Computed properties of MnGa3 (P42/mnm)

The starting structure is a calculated one, made by putting other elements into a structure from the Materials Project or the Crystallography Open Database and relaxing it with the learned potential PET-OMat.

How was it computed?
We optimised the atoms and lattice with plane-wave PBEsol in VASP, keeping the symmetry. We then ran MVS (VASP) on the result. For comparison we relaxed it with the machine-learned potential MACE-MPA-0.

Computing times, on virtual CPUs of a shared Intel Xeon server
Method | k-points | One run
PBEsol (VASP) | 5×5×5 | not given
r2SCAN (GPAW) | 5×5×5 | 14 min on 8 CPUs
MVS (VASP) | 5×5×5 | not given
MACE-MPA-0 | n/a | under 1 s on 1 CPU
PBEsol+DMFT (w2dynamics) | 6×6×6 | not given
One run is the wall time to compute the 16-atom cell from scratch, at fixed geometry with those k-points, plus any analysis of its bands, orbitals and charges, which differs between methods. DMFT's k-points and times are for primitive cells, which can have fewer atoms, and one run covers its bands and all the iterations of its loop.

The formation energy's elemental references include antiferromagnetic fcc Mn. MVS is the meta-GGA “made very simple”, a forerunner of SCAN. The spins were started parallel, and another order may lie lower.

Where are the atoms?
The crystal is tetragonal (P42/mnm). Its primitive cell in POSCAR format:
MnGa3
1.0
6.1532 0 0
0 6.1532 0
0 0 6.7294
Mn Ga
4 12
Direct
0.1403 0.1403 0
0.8597 0.8597 0
0.3597 0.6403 0.5
0.6403 0.3597 0.5
0 0.5 0
0 0.5 0.5
0.5 0 0.5
0.5 0 0
0.3351 0.3351 0.2556
0.6649 0.6649 0.7444
0.1649 0.8351 0.7556
0.8351 0.1649 0.2444
0.6649 0.6649 0.2556
0.3351 0.3351 0.7444
0.8351 0.1649 0.7556
0.1649 0.8351 0.2444

What does the calculation predict?
Property | PBEsol | MACE-MPA-0 | MVS
Formation energy (eV/atom) | −0.194 | −0.200 | n/a
Spin moment per atom (μB) | 0.25 | n/a | 0.25
Volume per atom (Å³) | 15.92 | 16.70 | n/a
Bulk modulus (GPa) | n/a | 85 | n/a

It has no band gap in PBEsol, and the states at the Fermi level are mainly Mn d. Dynamical mean-field theory (PBEsol+DMFT in w2dynamics; U = 6 eV and J = 0.76 eV on Mn d) describes the paramagnet at 600 K. Such results depend on U and J. The paramagnet is a metal whose quasiparticles are damped, so its mass enhancement is rough. It has a mass enhancement of 1.9 and unscreened d moments of up to 0.8 μB.

What is known of its stability?
At 0 K, MACE-MPA-0 finds no imaginary vibration at the zone centre.